Relaxed structures: NbSiAs

In NbSiAs, every Nb atom was replaced by Mo or Ta. Each began in the structure of NbSiAs, and the atoms and the lattice relaxed within its symmetry.

NbSiAs (P4/nmm), relaxed in AM05 (SIESTA):
{"group": "P4/nmm", "origin": 2, "cell": {"a": 3.481, "c": 7.89}, "sites": [["As", "2c", 0.25, 0.25, 0.3875], ["Nb", "2c", 0.25, 0.25, 0.7465], ["Si", "2a", 0.25, 0.75, 0]]}

MoSiAs (P4/nmm), relaxed in AM05 (SIESTA):
{"group": "P4/nmm", "origin": 2, "cell": {"a": 3.443, "c": 7.689}, "sites": [["As", "2c", 0.25, 0.25, 0.3872], ["Mo", "2c", 0.25, 0.25, 0.7544], ["Si", "2a", 0.25, 0.75, 0]]}

TaSiAs (P4/nmm), relaxed in PBE (VASP):
{"group": "P4/nmm", "origin": 2, "cell": {"a": 3.515, "c": 7.93}, "sites": [["As", "2c", 0.25, 0.25, 0.3888], ["Si", "2a", 0.25, 0.75, 0], ["Ta", "2c", 0.25, 0.25, 0.7462]]}

MoSiAs (P4/nmm), held on the lattice of NbSiAs, relaxed in PBE (VASP):
{"group": "P4/nmm", "origin": 2, "cell": {"a": 3.509, "c": 7.955}, "sites": [["As", "2c", 0.25, 0.25, 0.3827], ["Mo", "2c", 0.25, 0.25, 0.7598], ["Si", "2a", 0.25, 0.75, 0]]}

MoSiAs (P4/nmm), held on the lattice of NbSiAs, relaxed in PBEsol (Quantum ESPRESSO):
{"group": "P4/nmm", "origin": 2, "cell": {"a": 3.476, "c": 7.879}, "sites": [["As", "2c", 0.25, 0.25, 0.3841], ["Mo", "2c", 0.25, 0.25, 0.7582], ["Si", "2a", 0.25, 0.75, 0]]}

MoSiAs (P4/nmm), held on the lattice of NbSiAs, relaxed in r2SCAN (VASP):
{"group": "P4/nmm", "origin": 2, "cell": {"a": 3.501, "c": 7.917}, "sites": [["As", "2c", 0.25, 0.25, 0.3812], ["Mo", "2c", 0.25, 0.25, 0.76], ["Si", "2a", 0.25, 0.75, 0]]}
